Relaxed structures: CuI2O6

In CuI2O6, one Cu atom in 4 was replaced by Cr, Mn or Au. All runs used one cell of 36 atoms, in which the atoms and the lattice relaxed.

CuI2O6 (P21), spin-polarized, relaxed in r2SCAN:
{"group": "P2_1", "cell": {"a": 5.598, "b": 5.124, "c": 9.277, "beta": 96.77}, "sites": [["Cu", "2a", 0.2194, 0.4991, 0.2457], ["I", "2a", 0.2573, 0.5833, 0.9018], ["I", "2a", 0.2663, 0.094, 0.5676], ["O", "2a", 0.0213, 0.288, 0.6203], ["O", "2a", 0.0893, 0.8167, 0.7761], ["O", "2a", 0.1407, 0.6975, 0.067], ["O", "2a", 0.3478, 0.3009, 0.4188], ["O", "2a", 0.4574, 0.251, 0.0869], ["O", "2a", 0.4991, 0.2242, 0.7052]]}

CuI2O6 (P21), spin-polarized, relaxed in PBEsol:
{"group": "P2_1", "cell": {"a": 5.546, "b": 5.026, "c": 9.188, "beta": 96.92}, "sites": [["Cu", "2a", 0.2172, 0.5001, 0.2461], ["I", "2a", 0.2599, 0.5744, 0.902], ["I", "2a", 0.2658, 0.0873, 0.5684], ["O", "2a", 0.0175, 0.2956, 0.6174], ["O", "2a", 0.0953, 0.8204, 0.7711], ["O", "2a", 0.1323, 0.6981, 0.0661], ["O", "2a", 0.3571, 0.3019, 0.4176], ["O", "2a", 0.4488, 0.2485, 0.0824], ["O", "2a", 0.4978, 0.2281, 0.7109]]}

Cr substituting for Cu in CuI2O6 (P21), 1 in 4, spin-polarized, relaxed in r2SCAN:
36
Lattice="-5.4832 5.0857 -0.1457 -5.5689 -5.1782 -0.1177 4.6737 0.0113 9.4309" pbc="T T T"
O -4.812 3.58 0.494
O -4.824 -1.556 0.582
I -7.145 0.422 0.839
I -1.503 0.353 0.833
O -8.766 1.332 0.792
O -3.06 1.265 0.817
O -6.263 1.497 2.033
O -0.601 1.46 2.025
Cu -4.483 2.535 2.147
Cr -4.494 -2.685 2.182
O -2.825 3.673 2.635
O -3.01 -1.507 2.735
O -5.703 -1.515 3.232
O -0.443 -1.131 3.562
O -3.961 -3.784 3.736
O -3.955 1.573 3.812
I -1.749 2.924 3.9
I -1.864 -2.122 4.068
I -4.55 0.517 5.191
O -2.102 4.198 5.163
I 1.006 0.406 5.295
O -2.489 -1.028 5.399
O -0.457 1.375 5.703
O -5.981 1.514 5.689
O -3.438 -4.023 6.406
O -3.423 1.21 6.457
Cu -7.365 -0.075 6.804
Cu -1.944 0.034 7.049
O -5.652 -1.039 7.074
O -0.213 -0.896 7.319
I 0.602 -2.113 8.417
O -3.303 -1.261 8.448
I 0.709 3.01 8.41
O 2.2 -1.276 8.503
O -1.63 -4.152 8.637
O -1.748 1.096 8.746

Cr substituting for Cu in CuI2O6 (P21), 1 in 4, spin-polarized, relaxed in PBEsol:
36
Lattice="-5.4197 4.965 -0.1483 -5.527 -5.0793 -0.1084 4.626 0.0102 9.3233" pbc="T T T"
O -4.817 3.504 0.492
O -4.818 -1.509 0.58
O -8.716 1.28 0.749
I -7.076 0.339 0.838
I -1.501 0.305 0.813
O -3.07 1.242 0.755
O -0.625 1.451 2.045
O -6.214 1.456 2.064
Cu -4.451 2.471 2.134
Cr -4.463 -2.626 2.162
O -2.807 3.602 2.563
O -2.976 -1.459 2.663
O -5.637 -1.455 3.216
O -0.414 -1.102 3.553
O -3.889 -3.692 3.691
O -3.845 1.498 3.747
I -1.735 2.811 3.843
I -1.848 -2.129 4.021
I -4.495 0.432 5.135
O -2.151 4.102 5.116
I 0.992 0.364 5.241
O -2.506 -1.003 5.362
O -0.483 1.368 5.616
O -5.939 1.482 5.575
O -3.434 -3.921 6.391
O -3.411 1.187 6.437
Cu -7.289 -0.087 6.72
O -5.568 -1.02 6.948
Cu -1.913 0.026 6.972
O -0.174 -0.878 7.183
I 0.609 -2.119 8.325
I 0.711 2.902 8.32
O 2.221 -1.263 8.44
O -3.252 -1.245 8.403
O -1.579 -4.067 8.541
O -1.681 1.049 8.652

Mn substituting for Cu in CuI2O6 (P21), 1 in 4, spin-polarized, relaxed in r2SCAN:
36
Lattice="-5.5506 5.0945 -0.1084 -5.6232 -5.1743 -0.0331 4.6226 -0.0373 9.3828" pbc="T T T"
O -4.932 -1.524 0.496
O -4.833 3.567 0.58
I -7.154 0.423 0.83
O -3.199 1.246 0.755
O -8.737 1.322 0.792
I -1.632 0.344 0.866
O -6.281 1.558 1.996
O -0.785 1.452 2.056
Mn -4.6 -2.642 2.223
Cu -4.552 2.505 2.217
O -2.984 3.617 2.699
O -2.985 -1.385 2.807
O -5.974 -1.367 3.39
O -0.382 -1.16 3.625
O -4.053 1.467 3.839
O -3.998 -3.725 3.904
I -1.85 2.928 3.97
I -1.866 -2.09 4.063
I -4.644 0.416 5.222
I 1.008 0.436 5.327
O -2.339 4.096 5.3
O -2.509 -1.033 5.431
O -6.088 1.386 5.712
O -0.434 1.444 5.76
O -3.512 1.123 6.49
O -3.493 -4.055 6.587
Cu -7.528 -0.109 6.945
Cu -1.991 -0.006 7.003
O -5.824 -1.02 7.217
O -0.307 -0.968 7.181
I 0.473 -2.159 8.349
O 2.078 -1.341 8.432
I 0.602 2.967 8.417
O -3.448 -1.327 8.498
O -1.781 -4.225 8.726
O -1.766 0.997 8.67

Mn substituting for Cu in CuI2O6 (P21), 1 in 4, spin-polarized, relaxed in PBEsol:
36
Lattice="-5.5145 4.9905 -0.051 -5.5337 -5.0123 -0.0718 4.5565 0.0269 9.2446" pbc="T T T"
O -4.869 3.532 0.548
O -4.803 -1.523 0.605
I -1.491 0.333 0.841
O -3.067 1.244 0.787
O -8.72 1.288 0.772
I -7.097 0.387 0.877
O -6.181 -3.483 2.001
O -6.31 1.572 2.103
Mn -4.545 -2.525 2.216
Cu -4.558 2.522 2.197
O -2.949 3.657 2.605
O -3.062 -1.413 2.657
O -5.852 -1.215 3.378
O -0.498 -1.041 3.526
O -4.005 -3.566 3.727
O -3.967 1.549 3.797
I -1.878 2.904 3.914
I -1.905 -2.096 4.008
I 0.886 0.402 5.249
I -4.61 0.475 5.184
O -2.437 4.086 5.239
O -2.563 -0.987 5.354
O -0.575 1.416 5.647
O -6.072 1.512 5.607
O -3.52 -3.825 6.413
O -3.515 1.219 6.481
Cu -7.451 0.031 6.804
O -5.721 -0.913 6.988
Cu -1.976 0.04 6.965
O -0.21 -0.877 7.148
I 0.596 -2.122 8.286
I 0.579 2.924 8.302
O -3.368 -1.185 8.392
O 2.192 -1.235 8.426
O -1.635 -3.974 8.526
O -1.695 1.069 8.625

Au substituting for Cu in CuI2O6 (P21), 1 in 4, spin-polarized, relaxed in r2SCAN:
36
Lattice="-5.7249 5.0722 0.051 -5.7211 -5.0721 0.0706 4.5168 -0.0234 9.3279" pbc="T T T"
O -5.017 -1.521 0.516
O -8.82 1.247 0.734
O -4.943 3.561 0.692
O -3.274 1.21 0.794
I -7.24 0.405 0.886
I -1.676 0.385 0.927
O -6.459 1.617 2.04
O -0.974 1.605 2.138
Cu -4.763 2.512 2.345
Au -4.774 -2.572 2.351
O -3.04 -1.381 2.773
O -3.303 3.682 2.876
O -0.481 -1.129 3.62
O -6.526 -0.861 3.762
O -4.261 1.43 3.948
I -1.935 -2.093 4.073
I -2.125 3.072 4.142
O -4.177 -3.47 4.182
O -2.596 -1.038 5.424
I -4.867 0.429 5.365
I 0.843 0.49 5.416
O -2.79 4.014 5.579
O -6.263 1.463 5.867
O -0.586 1.502 5.862
O -3.675 1.09 6.604
O 1.982 1.103 6.718
Cu -2.123 -0.039 7.031
O -0.399 -0.966 7.203
Cu -7.923 -0.036 7.234
O -6.184 -0.887 7.407
I 0.388 -2.176 8.362
O 1.969 -1.322 8.501
I 0.348 2.96 8.464
O -3.758 -1.306 8.578
O -1.873 0.939 8.69
O -1.985 -4.102 8.846

Au substituting for Cu in CuI2O6 (P21), 1 in 4, spin-polarized, relaxed in PBEsol:
36
Lattice="-5.6807 4.9959 0.0817 -5.6175 -4.9276 0.0091 4.4827 0.0352 9.2239" pbc="T T T"
O -4.899 -1.504 0.535
O -4.946 3.533 0.644
O -8.774 1.238 0.678
O -3.145 1.196 0.809
I -7.164 0.397 0.909
I -1.541 0.352 0.877
O -6.459 1.651 2.108
O -0.859 1.663 2.135
Au -4.664 -2.44 2.29
Cu -4.741 2.548 2.316
O -3.01 -1.363 2.615
O -3.231 3.718 2.761
O -0.531 -1.022 3.563
O -6.378 -0.753 3.744
O -4.189 1.544 3.922
I -1.933 -2.083 4.041
O -4.193 -3.211 4.064
I -2.142 3.036 4.095
I -4.832 0.489 5.331
O -2.62 -0.987 5.365
I 0.736 0.46 5.375
O -2.862 4.01 5.509
O -0.726 1.458 5.803
O -6.269 1.552 5.782
O -3.714 -3.747 6.612
O -3.69 1.201 6.609
Cu -2.096 0.026 6.989
O -0.281 -0.87 7.133
Cu -7.782 0.104 7.051
O -6.015 -0.795 7.172
I 0.54 -2.156 8.25
O 2.111 -1.24 8.447
I 0.395 2.922 8.365
O -3.593 -1.173 8.473
O -1.803 -3.889 8.633
O -1.765 1.015 8.649
